Orthorhombic Ni5Au8Cu2 from first principles

The starting structure is that of Au2Al (Pnnm), with Al replaced by Ni, and the Au on one of its sites replaced by Cu.

Method
VASP relaxed the atoms and the lattice in PBE, with PBE PAW potentials (Ni_pv, Cu, Au), a 520 eV cutoff, Gaussian smearing of 0.1 eV and 3×2×9 k-points along the computed cell's own vectors. The spins are collinear and spin–orbit coupling is left out, so no moment has an orbital part. An atom's moment is the part within a sphere round it, so the atoms' moments needn't add up to the cell's. In a test, a search of spin orders like the one below ended with antiparallel spins for three in four known antiferromagnets, and with parallel ones for seven in eight ferromagnets.

Computing times, on virtual CPUs of a shared server
Method | k-points | Work | Runs | Total CPU time
PBE (VASP) | 3×2×9 | 1 cell of 30 atoms, relaxed | 4 | 21 h
A total includes any relaxation, mostly from another method's geometry, and further runs for band edges, spin states, other properties or references, whose cells and meshes can differ.

The atoms moved far, or the cell changed much in shape, as it relaxed. So its bonds may not be those of the starting structure. The PBE formation energy is against the pure elements, each relaxed by the same method, and has no fitted corrections. In a test on known compounds, such values lay typically 0.05 eV per atom from measured enthalpies, and over 0.18 in one case of ten.

Structure
The crystal is orthorhombic, Immm (No. 71), with a = 2.841 Å, b = 10.909 Å, c = 14.292 Å. These and the sites are of the conventional cell, and the computed one has 30 atoms.

Element | Site | Position | Spin moment in PBE (μB)
Ni | 2a | 0, 0, 0 | 0.13
Ni | 4i | 0, 0, 0.1919 | 0.01
Ni | 4i | 0, 0, 0.4142 | 0.18
Cu | 4g | 0, 0.3441, 0 | 0.00
Au | 8l | 0, 0.3537, 0.1977 | 0.00
Au | 8l | 0, 0.3346, 0.4022 | 0.00

Results
Net spin moment of the 30-atom cell: PBE gives 0.96 μB
Formation energy: PBE gives 0.060 eV/atom
Volume: PBE gives 14.77 Å³ per atom

In PBE the state given has parallel spins, and no gap or one of under 0.1 eV. Its spins started with sizes of 1.5 μB on Ni. The crystal was first relaxed from a start with parallel spins, and two other patterns of signs were then tried at that geometry. The first state is the one given. The nearest other had antiparallel spins that cancel, and lay within 1 meV per atom of Ni of it, above or below. So small a difference leaves the true order open. The relaxation kept the symmetry of the atoms and their starting spins. Any distortions of under 0.02 Å were then averaged out. The crystal started in the space group Pnnm and ended in Immm.

As the formation energy is positive, the crystal is unstable against its elements in this method.